Relaxed structures: WMoS4

In a sheet of WMoS4, every S atom was replaced by O, Se or Te. Each began in the structure of WMoS4, and the atoms and the in-plane lattice relaxed within its symmetry.

A sheet of WMoS4, relaxed in LDA (VASP):
6
Lattice="5.4176 0 0 0 3.1277 0 0 0 16.1393" pbc="T T F"
S 3.609 0 6.51
S 0.902 1.564 6.511
Mo 1.8 0 8.07
W 4.517 1.564 8.07
S 3.609 0 9.629
S 0.902 1.564 9.628

A sheet of WMoS4, relaxed in PW91 (SIESTA):
6
Lattice="5.5418 0 0 0 3.1993 0 0 0 16.1393" pbc="T T F"
S 3.695 0 6.494
S 0.919 1.6 6.492
Mo 1.84 0 8.07
W 4.623 1.6 8.07
S 3.695 0 9.646
S 0.919 1.6 9.647

A sheet of WMoO4, relaxed in LDA (VASP):
6
Lattice="4.8424 0 0 0 2.796 0 0 0 15.5644" pbc="T T F"
O 3.235 0 6.566
O 0.797 1.398 6.567
Mo 1.605 0 7.782
W 4.041 1.398 7.782
O 3.235 0 8.998
O 0.797 1.398 8.997

A sheet of WMoTe4, relaxed in PW91 (SIESTA):
6
Lattice="6.2319 0 0 0 3.5969 0 0 0 16.6154" pbc="T T F"
Te 4.149 0 6.48
Te 1.039 1.798 6.48
Mo 2.072 0 8.308
W 5.195 1.798 8.308
Te 4.149 0 10.135
Te 1.039 1.798 10.136

A sheet of WMoSe4, held on the lattice of WMoS4, relaxed in LDA (VASP):
6
Lattice="5.4177 0 0 0 3.1277 0 0 0 16.1393" pbc="T T F"
Se 3.605 0 6.355
Se 0.906 1.564 6.356
Mo 1.802 0 8.07
W 4.516 1.564 8.07
Se 3.605 0 9.785
Se 0.906 1.564 9.783
